In3Ga3As2Bi4 (Pmm2)

In3Ga3As2Bi4 was modelled from In3Ga3As2Sb4 (Pmm2; itself made from GaSb by substitution) by replacing Sb by Bi.

Method
We optimised the atoms and lattice with plane-wave r2SCAN in our DFT code, keeping the symmetry. For comparison we relaxed it with PBEsol (our DFT code).

Computing times, on virtual CPUs of a shared AMD EPYC server
Method | k-points | One run
r2SCAN (our DFT code) | 7×7×2 | 3.7 min on 1 CPU
PBEsol (our DFT code) | 7×7×2 | 2.1 min on 1 CPU
TPSS (VASP) | 7×7×2 | not given
HSE06 (our DFT code) | 7×7×2 | 4.7 min on 8 CPUs
One run is the wall time to compute the 12-atom cell from scratch, at fixed geometry with those k-points, plus any analysis of its bands, orbitals and charges, which differs between methods.

For the thermal conductivity, force constants were fitted to randomly displaced supercells, with k-meshes of their own, for the phonons' Boltzmann equation with three-phonon, four-phonon and isotope scattering. The crystal is perfect, ordered and at its 0 K volume, and conduction and scattering by electrons are left out. With r2SCAN or PBEsol, half of about 90 measured crystals came within a fifth and nine in ten within a factor of 2, not counting the softest and most anharmonic, for which no value is given. Where a gap was too narrow for Born charges, long-range dipole forces are left out, which in tests changed a value by up to about 10%. A random alloy can conduct several times less than an ordered one, and tens of times less if its masses differ widely. A learned potential lacks long-range dipole forces, and is typically 10 to 25% from DFT.

Structure
data_In3Ga3As2Bi4
_symmetry_space_group_name_H-M 'Pmm2'
_symmetry_Int_Tables_number 25
_cell_length_a 4.463
_cell_length_b 4.474
_cell_length_c 19.097
_cell_angle_alpha 90
_cell_angle_beta 90
_cell_angle_gamma 90
loop_
_atom_site_label
_atom_site_fract_x
_atom_site_fract_y
_atom_site_fract_z
Ga1 0.5 0.5 0.1855
Ga2 0 0 0.3515
Ga3 0 0 0.641
As1 0.5 0 0.4186
As2 0 0.5 0.5741
In1 0 0 0.0071
In2 0.5 0.5 0.4962
In3 0.5 0.5 0.818
Bi1 0.5 0 0.1025
Bi2 0 0.5 0.2686
Bi3 0.5 0 0.7239
Bi4 0 0.5 0.9129

Stability
At 0 K, r2SCAN finds no imaginary vibration at the zone centre.

Properties
Formation energy (eV/atom): r2SCAN gives −0.117, PBEsol gives 0.002
Volume per atom (Å³): r2SCAN gives 31.77, PBEsol gives 31.42
Mean lattice thermal conductivity at 300 K (W/(m K)): r2SCAN gives 2.99, PBEsol gives 1.58
Bulk modulus (GPa): PBEsol gives 44

It has no band gap in r2SCAN.